Relaxed structures: BaCaZn2Sn2

In BaCaZn2Sn2, every Sn atom was replaced by Ge, Cd or In. Each began in the structure of BaCaZn2Sn2, and the atoms and the lattice relaxed within its symmetry.

BaCaZn2Sn2 (P-3m1), relaxed in BEEF-vdW (VASP):
{"group": "P-3m1", "cell": {"a": 4.774, "c": 8.745}, "sites": [["Ba", "1a", 0, 0, 0], ["Ca", "1b", 0, 0, 0.5], ["Sn", "2d", "1/3", "2/3", 0.7289], ["Zn", "2d", "1/3", "2/3", 0.3128]]}

BaCaZn2Sn2 (P-3m1), relaxed in AM05 (VASP) (doubtful: it relaxed to a cell whose proportions differ from the given one's by over 8%):
{"group": "P-3m1", "cell": {"a": 4.678, "c": 8.385}, "sites": [["Ba", "1a", 0, 0, 0], ["Ca", "1b", 0, 0, 0.5], ["Sn", "2d", "1/3", "2/3", 0.7217], ["Zn", "2d", "1/3", "2/3", 0.319]]}

BaCaZn2Ge2 (P-3m1), relaxed in BEEF-vdW (VASP):
{"group": "P-3m1", "cell": {"a": 4.441, "c": 8.919}, "sites": [["Ba", "1a", 0, 0, 0], ["Ca", "1b", 0, 0, 0.5], ["Ge", "2d", "1/3", "2/3", 0.7304], ["Zn", "2d", "1/3", "2/3", 0.2841]]}

BaCaZn2Ge2 (P-3m1), relaxed in r2SCAN+SOC (our DFT code):
{"group": "P-3m1", "cell": {"a": 4.348, "c": 8.925}, "sites": [["Ba", "1a", 0, 0, 0], ["Ca", "1b", 0, 0, 0.5], ["Ge", "2d", "1/3", "2/3", 0.728], ["Zn", "2d", "1/3", "2/3", 0.2825]]}

BaCaZn2Ge2 (P-3m1), relaxed in HSE06 (our DFT code):
{"group": "P-3m1", "cell": {"a": 4.391, "c": 8.882}, "sites": [["Ba", "1a", 0, 0, 0], ["Ca", "1b", 0, 0, 0.5], ["Ge", "2d", "1/3", "2/3", 0.7294], ["Zn", "2d", "1/3", "2/3", 0.2835]]}

BaCaZn2Cd2 (P-3m1), relaxed in PBEsol (our DFT code):
{"group": "P-3m1", "cell": {"a": 4.767, "c": 7.978}, "sites": [["Ba", "1a", 0, 0, 0], ["Ca", "1b", 0, 0, 0.5], ["Cd", "2d", "1/3", "2/3", 0.6988], ["Zn", "2d", "1/3", "2/3", 0.3039]]}

BaCaZn2Cd2 (P-3m1), relaxed in BEEF-vdW (VASP):
{"group": "P-3m1", "cell": {"a": 4.923, "c": 8.288}, "sites": [["Ba", "1a", 0, 0, 0], ["Ca", "1b", 0, 0, 0.5], ["Cd", "2d", "1/3", "2/3", 0.7074], ["Zn", "2d", "1/3", "2/3", 0.2928]]}

BaCaZn2Cd2 (P-3m1), relaxed in r2SCAN+SOC (our DFT code):
{"group": "P-3m1", "cell": {"a": 4.81, "c": 8.161}, "sites": [["Ba", "1a", 0, 0, 0], ["Ca", "1b", 0, 0, 0.5], ["Cd", "2d", "1/3", "2/3", 0.6966], ["Zn", "2d", "1/3", "2/3", 0.306]]}

BaCaZn2Cd2 (P-3m1), relaxed in HSE06 (our DFT code):
{"group": "P-3m1", "cell": {"a": 4.883, "c": 8.196}, "sites": [["Ba", "1a", 0, 0, 0], ["Ca", "1b", 0, 0, 0.5], ["Cd", "2d", "1/3", "2/3", 0.6993], ["Zn", "2d", "1/3", "2/3", 0.3025]]}

BaCaZn2In2 (P-3m1), relaxed in PBEsol (our DFT code):
{"group": "P-3m1", "cell": {"a": 4.756, "c": 8.062}, "sites": [["Ba", "1a", 0, 0, 0], ["Ca", "1b", 0, 0, 0.5], ["In", "2d", "1/3", "2/3", 0.7019], ["Zn", "2d", "1/3", "2/3", 0.3087]]}

BaCaZn2In2 (P-3m1), relaxed in BEEF-vdW (VASP):
{"group": "P-3m1", "cell": {"a": 4.907, "c": 8.254}, "sites": [["Ba", "1a", 0, 0, 0], ["Ca", "1b", 0, 0, 0.5], ["In", "2d", "1/3", "2/3", 0.7065], ["Zn", "2d", "1/3", "2/3", 0.3029]]}

BaCaZn2In2 (P-3m1), relaxed in AM05 (VASP):
{"group": "P-3m1", "cell": {"a": 4.772, "c": 8.09}, "sites": [["Ba", "1a", 0, 0, 0], ["Ca", "1b", 0, 0, 0.5], ["In", "2d", "1/3", "2/3", 0.7012], ["Zn", "2d", "1/3", "2/3", 0.3094]]}

BaCaZn2In2 (P-3m1), relaxed in r2SCAN+SOC (our DFT code):
{"group": "P-3m1", "cell": {"a": 4.797, "c": 8.218}, "sites": [["Ba", "1a", 0, 0, 0], ["Ca", "1b", 0, 0, 0.5], ["In", "2d", "1/3", "2/3", 0.7006], ["Zn", "2d", "1/3", "2/3", 0.3102]]}

BaCaZn2In2 (P-3m1), relaxed in HSE06 (our DFT code):
{"group": "P-3m1", "cell": {"a": 4.868, "c": 8.127}, "sites": [["Ba", "1a", 0, 0, 0], ["Ca", "1b", 0, 0, 0.5], ["In", "2d", "1/3", "2/3", 0.703], ["Zn", "2d", "1/3", "2/3", 0.3035]]}

BaCaZn2Ge2 (P-3m1), held on the lattice of BaCaZn2Sn2, relaxed in r2SCAN (our DFT code):
{"group": "P-3m1", "cell": {"a": 4.635, "c": 9.01}, "sites": [["Ba", "1a", 0, 0, 0], ["Ca", "1b", 0, 0, 0.5], ["Ge", "2d", "1/3", "2/3", 0.729], ["Zn", "2d", "1/3", "2/3", 0.2879]]}

BaCaZn2Ge2 (P-3m1), held on the lattice of BaCaZn2Sn2, relaxed in PBEsol (our DFT code) (doubtful: it relaxed to a cell whose proportions differ from the given one's by over 8%):
{"group": "P-3m1", "cell": {"a": 4.664, "c": 8.375}, "sites": [["Ba", "1a", 0, 0, 0], ["Ca", "1b", 0, 0, 0.5], ["Ge", "2d", "1/3", "2/3", 0.7175], ["Zn", "2d", "1/3", "2/3", 0.3112]]}

BaCaZn2Ge2 (P-3m1), held on the lattice of BaCaZn2Sn2, relaxed in BEEF-vdW (VASP):
{"group": "P-3m1", "cell": {"a": 4.773, "c": 8.745}, "sites": [["Ba", "1a", 0, 0, 0], ["Ca", "1b", 0, 0, 0.5], ["Ge", "2d", "1/3", "2/3", 0.7304], ["Zn", "2d", "1/3", "2/3", 0.2984]]}

BaCaZn2Ge2 (P-3m1), held on the lattice of BaCaZn2Sn2, relaxed in r2SCAN+SOC (our DFT code):
{"group": "P-3m1", "cell": {"a": 4.636, "c": 8.998}, "sites": [["Ba", "1a", 0, 0, 0], ["Ca", "1b", 0, 0, 0.5], ["Ge", "2d", "1/3", "2/3", 0.7291], ["Zn", "2d", "1/3", "2/3", 0.2881]]}

BaCaZn2Ge2 (P-3m1), held on the lattice of BaCaZn2Sn2, relaxed in HSE06 (our DFT code):
{"group": "P-3m1", "cell": {"a": 4.669, "c": 8.97}, "sites": [["Ba", "1a", 0, 0, 0], ["Ca", "1b", 0, 0, 0.5], ["Ge", "2d", "1/3", "2/3", 0.7304], ["Zn", "2d", "1/3", "2/3", 0.2891]]}
